Relaxed structures: Mn3ZnC

In Mn3ZnC, a fraction x of the C atoms was replaced by N. Every composition used one cell of 10 atoms with 2 of these sites, and the atoms and the lattice relaxed.

Mn3ZnC (Pm-3m), spin-polarized, relaxed in LDA (VASP) (doubtful):
{"group": "Pm-3m", "cell": {"a": 3.73}, "sites": [["C", "1b", 0.5, 0.5, 0.5], ["Mn", "3c", 0, 0.5, 0.5], ["Zn", "1a", 0, 0, 0]]}

Mn3ZnC (Pm-3m), spin-polarized, relaxed in mBEEF (VASP):
{"group": "Pm-3m", "cell": {"a": 3.977}, "sites": [["C", "1b", 0.5, 0.5, 0.5], ["Mn", "3c", 0, 0.5, 0.5], ["Zn", "1a", 0, 0, 0]]}

Mn3ZnC (Pm-3m), spin-polarized, relaxed in HISS (our DFT code):
{"group": "Pm-3m", "cell": {"a": 4.095}, "sites": [["C", "1b", 0.5, 0.5, 0.5], ["Mn", "3c", 0, 0.5, 0.5], ["Zn", "1a", 0, 0, 0]]}

Mn6Zn2CN (Fm-3m), spin-polarized, relaxed in PBEsol (our DFT code) (doubtful: two programs disagree under PBEsol):
{"group": "Fm-3m", "cell": {"a": 7.498}, "sites": [["C", "4a", 0, 0, 0], ["Mn", "24e", 0, 0, 0.2514], ["N", "4b", 0, 0, 0.5], ["Zn", "8c", 0.25, 0.25, 0.25]]}

Mn6Zn2CN (Fm-3m), spin-polarized, relaxed in LDA (VASP):
{"group": "Fm-3m", "cell": {"a": 7.418}, "sites": [["C", "4a", 0, 0, 0], ["Mn", "24e", 0, 0, 0.2516], ["N", "4b", 0, 0, 0.5], ["Zn", "8c", 0.25, 0.25, 0.25]]}

Mn6Zn2CN (Fm-3m), spin-polarized, relaxed in mBEEF (VASP):
{"group": "Fm-3m", "cell": {"a": 7.967}, "sites": [["C", "4a", 0, 0, 0], ["Mn", "24e", 0, 0, 0.2499], ["N", "4b", 0, 0, 0.5], ["Zn", "8c", 0.25, 0.25, 0.25]]}

Mn6Zn2CN (Fm-3m), spin-polarized, relaxed in HSE06 (our DFT code):
{"group": "Fm-3m", "cell": {"a": 8.136}, "sites": [["C", "4b", 0, 0, 0.5], ["Mn", "24e", 0, 0, 0.2504], ["N", "4a", 0, 0, 0], ["Zn", "8c", 0.25, 0.25, 0.25]]}

Mn6Zn2CN (Fm-3m), spin-polarized, relaxed in HISS (our DFT code):
{"group": "Fm-3m", "cell": {"a": 8.186}, "sites": [["C", "4a", 0, 0, 0], ["Mn", "24e", 0, 0, 0.2496], ["N", "4b", 0, 0, 0.5], ["Zn", "8c", 0.25, 0.25, 0.25]]}

Mn3ZnN (Pm-3m), spin-polarized, relaxed in mBEEF (VASP):
{"group": "Pm-3m", "cell": {"a": 3.948}, "sites": [["Mn", "3c", 0, 0.5, 0.5], ["N", "1b", 0.5, 0.5, 0.5], ["Zn", "1a", 0, 0, 0]]}

Mn3ZnN (Pm-3m), spin-polarized, relaxed in HSE06 (our DFT code):
{"group": "Pm-3m", "cell": {"a": 4.036}, "sites": [["Mn", "3c", 0, 0.5, 0.5], ["N", "1b", 0.5, 0.5, 0.5], ["Zn", "1a", 0, 0, 0]]}
